Crystal record: Ba3V3C2O12 (P-62m)

The starting structure is that of Ba3B2Ti3O12 (P-62m), with Ti replaced by V, and B replaced by C.

VASP relaxed the atoms and the lattice in PBE+U, with PBE PAW potentials (C, O, V_pv, Ba_sv_GW), a 520 eV cutoff, Gaussian smearing of 0.05 eV, U = 3.25 eV on V d and 3×3×6 k-points along the computed cell's own vectors. r2SCAN was run once at that geometry, with no U, from the same starting spins. The spins are collinear and spin–orbit coupling is left out, so no moment has an orbital part. An atom's moment is the part within a sphere round it, so the atoms' moments needn't add up to the cell's. In a test, such moments on V to Ni lay typically 0.2 to 0.4 μB from measured ordered moments. In a test, a search of spin orders like the one below ended with antiparallel spins for three in four known antiferromagnets, and with parallel ones for seven in eight ferromagnets.

Computing times, on virtual CPUs of a shared Intel Xeon server
Method | k-points | Work | Runs | Total CPU time
PBE+U (VASP) | 3×3×6 | 1 cell of 20 atoms, relaxed | 4 | 81 min
r2SCAN (VASP) | 3×3×6 | 1 cell of 20 atoms, fixed geometry | 1 | 57 min
A total includes any relaxation, mostly from another method's geometry, and further runs for band edges, spin states, other properties or references, whose cells and meshes can differ.

In a metal, r2SCAN tends to overstate moments. The PBE+U formation energy is against the pure elements, each relaxed by the same method but with no U on V. It includes the fitted corrections of Wang et al. (2021) that the Materials Project uses: −0.687 eV for each O and −1.700 eV for each V. In a test on known compounds, such values lay typically 0.05 eV per atom from measured enthalpies, and over 0.18 in one case of ten. It doesn't show whether the crystal is stable against other compounds.

The crystal is hexagonal (P-62m). Its 20-atom cell in JSON:
{"lattice_angstrom": [[9.0283, 0.0, 0.0], [-4.5142, 7.8187, 0.0], [0.0, 0.0, 3.8473]], "species": ["C", "C", "O", "O", "O", "O", "O", "O", "O", "O", "O", "O", "O", "O", "V", "V", "V", "Ba", "Ba", "Ba"], "fractional": [[0.6667, 0.3333, 0.0], [0.3333, 0.6667, 0.0], [0.182, 0.5321, 0.0], [0.5321, 0.182, 0.0], [0.818, 0.35, 0.0], [0.65, 0.4679, 0.0], [0.4679, 0.65, 0.0], [0.35, 0.818, 0.0], [0.0, 0.2721, 0.5], [0.2721, 0.0, 0.5], [0.7279, 0.7279, 0.5], [0.0, 0.8056, 0.0], [0.8056, 0.0, 0.0], [0.1944, 0.1944, 0.0], [0.7693, 0.7693, 0.0], [0.2307, 0.0, 0.0], [0.0, 0.2307, 0.0], [0.3844, 0.3844, 0.5], [0.6156, 0.0, 0.5], [0.0, 0.6156, 0.5]]}

Spin moments in μB, in the same order of atoms:
PBE+U: 0.00 0.00 0.00 0.00 0.00 0.00 0.00 0.00 −0.08 −0.08 −0.08 −0.03 −0.03 −0.03 1.68 1.68 1.68 0.00 0.00 0.00
r2SCAN: 0.01 0.01 0.00 0.00 0.00 0.00 0.00 0.00 −0.08 −0.08 −0.08 −0.03 −0.03 −0.03 1.64 1.64 1.64 0.00 0.00 0.00

Net spin moment of the 20-atom cell: PBE+U gives 5.00 μB, r2SCAN gives 5.00 μB
Formation energy: PBE+U gives −2.597 eV/atom
Volume: PBE+U gives 13.58 Å³ per atom

In PBE+U the state given has parallel spins, and no gap or one of under 0.1 eV. Its spins started with sizes of 3 μB on V. The crystal was first relaxed from a start with parallel spins, and one other pattern of signs was then tried at that geometry. The first state is the one given. The other had antiparallel spins that don't cancel, with a net moment of 1.67 μB for this cell, and lay 18 meV per atom of V above it. An order that wasn't tried may lie lower. The relaxation kept the symmetry of the atoms and their starting spins. Any distortions of under 0.02 Å were then averaged out.